Ge2SnSiO8 (Pm)

Ge2SnSiO8 was derived from GeSiO4 (Pmn21; itself made from GeO2 by substitution) by replacing 50% of the Si by Sn in an ordered pattern.

How was it computed?
We optimised the atoms and lattice with plane-wave PBEsol in VASP, keeping the symmetry. We then ran the hybrid HSE06@PBE (GPAW) on the result. For comparison we relaxed it with the machine-learned potential MACE-MPA-0+D3(BJ).

Computing times, on virtual CPUs of a shared server
Method | k-points | One run
PBEsol (VASP) | 9×3×6 | not given
r2SCAN (VASP) | 9×3×6 | not given
HSE06@PBE (GPAW) | 5×2×3 | 6.7 min on 2 CPUs
MACE-MPA-0+D3(BJ) | n/a | under 1 s on 1 CPU
One run is the wall time to compute the 12-atom cell from scratch, at fixed geometry with those k-points, plus any analysis of its bands, orbitals and charges, which differs between methods.

Where are the atoms?
data_Ge2SnSiO8
_symmetry_space_group_name_H-M 'Pm'
_symmetry_Int_Tables_number 6
_cell_length_a 4.44
_cell_length_b 2.923
_cell_length_c 8.957
_cell_angle_alpha 90
_cell_angle_beta 90.63
_cell_angle_gamma 90
loop_
_atom_site_label
_atom_site_fract_x
_atom_site_fract_y
_atom_site_fract_z
O1 0.195 0.5 0.5186
O2 0.2877 0 0.772
O3 0.8116 0.5 0.7083
O4 0.6882 0 0.4647
O5 0.1794 0.5 0.0484
O6 0.2949 0 0.2731
O7 0.8131 0.5 0.2243
O8 0.7275 0 0.9909
Sn1 0.5026 0.5 0.8822
Si1 0.0012 0 0.1361
Ge1 0.9998 0 0.6132
Ge2 0.4989 0.5 0.3682

What does the calculation predict?
Property | Method and value
Band gap (eV) | PBEsol gives 1.73, HSE06@PBE gives 3.61
Formation energy (eV/atom) | PBEsol gives −1.974, MACE-MPA-0+D3(BJ) gives −2.088
Volume per atom (Å³) | PBEsol gives 9.69, MACE-MPA-0+D3(BJ) gives 9.81
Bulk modulus (GPa) | MACE-MPA-0+D3(BJ) gives 223

In PBEsol the gap is direct; the valence edge is mainly O p; the conduction edge is mainly Ge s and O s.

What is known of its stability?
At 0 K, MACE-MPA-0+D3(BJ) finds no imaginary vibration in a supercell of 48 atoms. Its PBEsol energy of mixing from GeSiO4 and GeSnO4 in the Pmn21 structure is +35 meV/atom.